Crystal record: Zn3GeSSe2Te (Pm)

This crystal was built from Cd4SSe2Te (Pm; itself made from Cd2SeTe by substitution) by replacing 25% of the Cd by Mg in an ordered pattern, then replacing Cd by Zn, then replacing Mg by Ge.

Method
Structure relaxed by PBE in the program GPAW. Also run on that structure: the hybrid PBE0 (VASP). Relaxed separately: the machine-learned potential PET-OMAD-S.

Computing times, on virtual CPUs of a shared server
Method | k-points | One run
PBE (GPAW) | 4×6×4 | 4.7 min on 2 CPUs
rSCAN (VASP) | 4×6×4 | not given
PBE0 (VASP) | 2×3×2 | not given
PET-OMAD-S | n/a | under 1 s on 1 CPU
One run is the wall time to compute the 8-atom cell from scratch, at fixed geometry with those k-points, plus any analysis of its bands, orbitals and charges, which differs between methods.

The PBE0 k-mesh misses a band edge, which was reached by a step of 0.16 eV along the PBE bands. Spin-orbit coupling is left out of the properties listed below, though the crystal holds Te. The formation energy's elemental references include the S8 molecule.

Structure
data_Zn3GeSSe2Te
_symmetry_space_group_name_H-M 'Pm'
_symmetry_Int_Tables_number 6
_cell_length_a 6.947
_cell_length_b 4.024
_cell_length_c 7.041
_cell_angle_alpha 90
_cell_angle_beta 98.13
_cell_angle_gamma 90
loop_
_atom_site_label
_atom_site_fract_x
_atom_site_fract_y
_atom_site_fract_z
S1 0.8292 0 0.5897
Se1 0.4006 0 0.1766
Se2 0.3393 0.5 0.6621
Ge1 0.0733 0 0.9227
Zn1 0.4884 0 0.5304
Zn2 0.9688 0.5 0.4955
Zn3 0.5054 0.5 0.0176
Te1 0.8949 0.5 0.1053

Properties
Band gap (eV): PBE gives 0.72, PBE0 gives 2.15
Formation energy (eV/atom): PBE gives −0.470, PET-OMAD-S gives −0.448
Volume per atom (Å³): PBE gives 24.36, PET-OMAD-S gives 22.95
Bulk modulus (GPa): PET-OMAD-S gives 51
Harmonic-mean electron mass (m_e): PBE gives 0.312

In PBE the gap is indirect; the valence edge is mainly S p, Se p and Ge s.

Stability
At 0 K, PET-OMAD-S finds no imaginary vibration in a supercell of 64 atoms.